Relaxed structures: ScGa2In3N6

In ScGa2In3N6, every In atom was replaced by Al or Y. Each began in the structure of ScGa2In3N6, and the atoms and the lattice relaxed within its symmetry.

ScGa2In3N6 (C2/m), relaxed in LDA (GPAW):
{"group": "C2/m", "cell": {"a": 5.436, "b": 9.44, "c": 5.447, "beta": 109.2}, "sites": [["Ga", "4h", 0, 0.3326, 0.5], ["In", "2b", 0, 0.5, 0], ["In", "4g", 0, 0.1682, 0], ["N", "4i", 0.2362, 0.5, 0.7365], ["N", "8j", 0.2491, 0.1712, 0.7315], ["Sc", "2c", 0, 0, 0.5]]}

ScGa2Al3N6 (C2/m), relaxed in r2SCAN (VASP):
{"group": "C2/m", "cell": {"a": 5.114, "b": 8.874, "c": 5.145, "beta": 109.15}, "sites": [["Al", "2b", 0, 0.5, 0], ["Al", "4g", 0, 0.1691, 0], ["Ga", "4h", 0, 0.3333, 0.5], ["N", "4i", 0.2476, 0.5, 0.7694], ["N", "8j", 0.2401, 0.3288, 0.2353], ["Sc", "2c", 0, 0, 0.5]]}

ScGa2Y3N6 (C2/m), unstable to distortion according to a learned potential, relaxed in PBEsol (VASP):
{"group": "C2/m", "cell": {"a": 5.7, "b": 9.833, "c": 5.568, "beta": 110.24}, "sites": [["Ga", "4h", 0, 0.3345, 0.5], ["N", "4i", 0.2413, 0.5, 0.7305], ["N", "8j", 0.2437, 0.1673, 0.7341], ["Sc", "2c", 0, 0, 0.5], ["Y", "2b", 0, 0.5, 0], ["Y", "4g", 0, 0.1676, 0]]}

ScGa2Y3N6 (C2/m), unstable to distortion according to a learned potential, relaxed in LDA (GPAW):
{"group": "C2/m", "cell": {"a": 5.639, "b": 9.748, "c": 5.508, "beta": 110.11}, "sites": [["Ga", "4h", 0, 0.3342, 0.5], ["N", "4i", 0.2426, 0.5, 0.7312], ["N", "8j", 0.2441, 0.1671, 0.7338], ["Sc", "2c", 0, 0, 0.5], ["Y", "2b", 0, 0.5, 0], ["Y", "4g", 0, 0.1675, 0]]}

ScGa2Y3N6 (C2/m), held on the lattice of ScGa2In3N6, relaxed in r2SCAN (VASP):
{"group": "C2/m", "cell": {"a": 5.499, "b": 9.564, "c": 5.517, "beta": 109.13}, "sites": [["Ga", "4h", 0, 0.3338, 0.5], ["N", "4i", 0.2403, 0.5, 0.7289], ["N", "8j", 0.2457, 0.1683, 0.7296], ["Sc", "2c", 0, 0, 0.5], ["Y", "2b", 0, 0.5, 0], ["Y", "4g", 0, 0.1669, 0]]}

ScGa2Y3N6 (C2/m), held on the lattice of ScGa2In3N6, relaxed in PBEsol (VASP):
{"group": "C2/m", "cell": {"a": 5.484, "b": 9.538, "c": 5.501, "beta": 109.12}, "sites": [["Ga", "4h", 0, 0.3338, 0.5], ["N", "4i", 0.2418, 0.5, 0.7298], ["N", "8j", 0.2455, 0.1678, 0.7306], ["Sc", "2c", 0, 0, 0.5], ["Y", "2b", 0, 0.5, 0], ["Y", "4g", 0, 0.1668, 0]]}

ScGa2Y3N6 (C2/m), held on the lattice of ScGa2In3N6, relaxed in LDA (GPAW):
{"group": "C2/m", "cell": {"a": 5.437, "b": 9.439, "c": 5.447, "beta": 109.21}, "sites": [["Ga", "4h", 0, 0.3337, 0.5], ["N", "4i", 0.2425, 0.5, 0.7301], ["N", "8j", 0.2448, 0.1674, 0.7312], ["Sc", "2c", 0, 0, 0.5], ["Y", "2b", 0, 0.5, 0], ["Y", "4g", 0, 0.1668, 0]]}
